Relaxed structures: Sn3Si5C4

In Sn3Si5C4, every Sn atom was replaced by Ge or Pb. Each began in the structure of Sn3Si5C4, and the atoms and the lattice relaxed within its symmetry.

Ge3Si5C4 (P3m1), unstable to distortion according to a learned potential, relaxed in PBEsol (GPAW):
{"group": "P3m1", "cell": {"a": 3.154, "c": 19.756}, "sites": [["C", "1b", "1/3", "2/3", 0.7452], ["C", "1b", "1/3", "2/3", 0.8277], ["C", "1c", "2/3", "1/3", 0.2731], ["C", "1c", "2/3", "1/3", 0.956], ["Ge", "1b", "1/3", "2/3", 0.3131], ["Ge", "1b", "1/3", "2/3", 0.4442], ["Ge", "1b", "1/3", "2/3", 0.9906], ["Si", "1b", "1/3", "2/3", 0.113], ["Si", "1c", "2/3", "1/3", 0.1804], ["Si", "1c", "2/3", "1/3", 0.588], ["Si", "1c", "2/3", "1/3", 0.7094], ["Si", "1c", "2/3", "1/3", 0.8593]]}

Pb3Si5C4 (P3m1), held on the lattice of Sn3Si5C4, relaxed in PBEsol (GPAW):
{"group": "P3m1", "cell": {"a": 3.307, "c": 20.265}, "sites": [["C", "1b", "1/3", "2/3", 0.7408], ["C", "1b", "1/3", "2/3", 0.8206], ["C", "1c", "2/3", "1/3", 0.2627], ["C", "1c", "2/3", "1/3", 0.9421], ["Pb", "1b", "1/3", "2/3", 0.3203], ["Pb", "1b", "1/3", "2/3", 0.4761], ["Pb", "1b", "1/3", "2/3", 0.9906], ["Si", "1b", "1/3", "2/3", 0.1169], ["Si", "1c", "2/3", "1/3", 0.176], ["Si", "1c", "2/3", "1/3", 0.5937], ["Si", "1c", "2/3", "1/3", 0.7084], ["Si", "1c", "2/3", "1/3", 0.8519]]}
